Relaxed structures: Sr2CaHf2O7

Hydrostatic pressure was applied to Sr2CaHf2O7. The atoms and the lattice relaxed at each pressure.

Sr2CaHf2O7 (I4mm), at 1.5 GPa, relaxed in PBE (VASP):
{"group": "I4mm", "cell": {"a": 4.107, "c": 20.604}, "sites": [["Ca", "2a", 0, 0, 0.6874], ["Hf", "2a", 0, 0, 0.1018], ["Hf", "2a", 0, 0, 0.8987], ["O", "2a", 0, 0, 0.2001], ["O", "2a", 0, 0, 0.797], ["O", "2a", 0, 0, 0.9997], ["O", "4b", 0, 0.5, 0.1004], ["O", "4b", 0, 0.5, 0.4005], ["Sr", "2a", 0, 0, 0.3128], ["Sr", "2a", 0, 0, 0.5008]]}

Sr2CaHf2O7 (I4mm), at 3 GPa, relaxed in PBE (VASP):
{"group": "I4mm", "cell": {"a": 4.094, "c": 20.53}, "sites": [["Ca", "2a", 0, 0, 0.6872], ["Hf", "2a", 0, 0, 0.1018], ["Hf", "2a", 0, 0, 0.8986], ["O", "2a", 0, 0, 0.2003], ["O", "2a", 0, 0, 0.7968], ["O", "2a", 0, 0, 0.9997], ["O", "4b", 0, 0.5, 0.1004], ["O", "4b", 0, 0.5, 0.4006], ["Sr", "2a", 0, 0, 0.3129], ["Sr", "2a", 0, 0, 0.5007]]}

Sr2CaHf2O7 (I4mm), at 4.5 GPa, relaxed in PBE (VASP):
{"group": "I4mm", "cell": {"a": 4.081, "c": 20.46}, "sites": [["Ca", "2a", 0, 0, 0.6871], ["Hf", "2a", 0, 0, 0.1019], ["Hf", "2a", 0, 0, 0.8985], ["O", "2a", 0, 0, 0.2006], ["O", "2a", 0, 0, 0.7966], ["O", "2a", 0, 0, 0.9997], ["O", "4b", 0, 0.5, 0.1004], ["O", "4b", 0, 0.5, 0.4007], ["Sr", "2a", 0, 0, 0.3129], ["Sr", "2a", 0, 0, 0.5007]]}
